LiCa4Ga3N6 (Im-3m)

This crystal was derived from LiSr4B3N6 (Im-3m) by replacing Sr by Ca, then replacing B by Ga.

The geometry is from r2SCAN (our DFT code, 500 eV cutoff) under symmetry constraints. Values from the hybrid HSE06 (our DFT code) and PBEsol (our DFT code) follow a separate relaxation.

Computing times, on virtual CPUs of a shared AMD EPYC server
Method | k-points | One run
r2SCAN (our DFT code) | 6×6×6 | 43 s on 1 CPU
PBEsol (our DFT code) | 6×6×6 | 27 s on 1 CPU
SCAN+rVV10 (VASP) | 6×6×6 | not given
SCAN (VASP) | 6×6×6 | not given
SOGGA11-X (VASP) | 3×3×3 | not given
HSE06 (our DFT code) | 6×6×6 | 88 s on 8 CPUs
One run is the wall time to compute the 14-atom cell from scratch, at fixed geometry with those k-points, plus any analysis of its bands, orbitals and charges, which differs between methods. Semilocal runs correct the energies, forces and stresses of SOGGA11-X (VASP) for a coarse k-mesh, and a single run's time leaves them out.

A machine-learned potential finds that this structure, once disturbed, distorts and gains at least 186 meV per atom.

The crystal is cubic (Im-3m). Its primitive cell in POSCAR format:
LiCa4Ga3N6
1.0
-3.8241 3.8241 3.8241
3.8241 -3.8241 3.8241
3.8241 3.8241 -3.8241
Li Ga N Ca
1 3 6 4
Direct
0 0 0
0 0.5 0.5
0.5 0 0.5
0.5 0.5 0
0 0.276 0.276
0 0.724 0.724
0.276 0 0.276
0.724 0 0.724
0.276 0.276 0
0.724 0.724 0
0.5 0.5 0.5
0.5 0 0
0 0 0.5
0 0.5 0

Property | r2SCAN | HSE06 | PBEsol
Band gap (eV) | 1.13 | 1.58 | 0.72
Formation energy (eV/atom) | −0.467 | −0.267 | −0.396
Volume per atom (Å³) | 15.98 | 16.12 | 15.63
Bulk modulus (GPa) | n/a | 66 | 68
Harmonic-mean electron mass (m_e) | 0.285 | 0.274 | 0.249

In r2SCAN the gap is indirect; the valence edge is mainly N p. SOGGA11-X typically makes a semiconductor's gap 1.6 eV too wide. The hybrid SOGGA11-X in the program VASP disagrees on the band gap, giving 3.25 eV. The machine-learned potential SevenNet-0 disagrees on the bulk modulus, giving 45 GPa.

At 0 K, r2SCAN finds it unstable, with imaginary vibration at the zone centre (down to 137i cm⁻¹).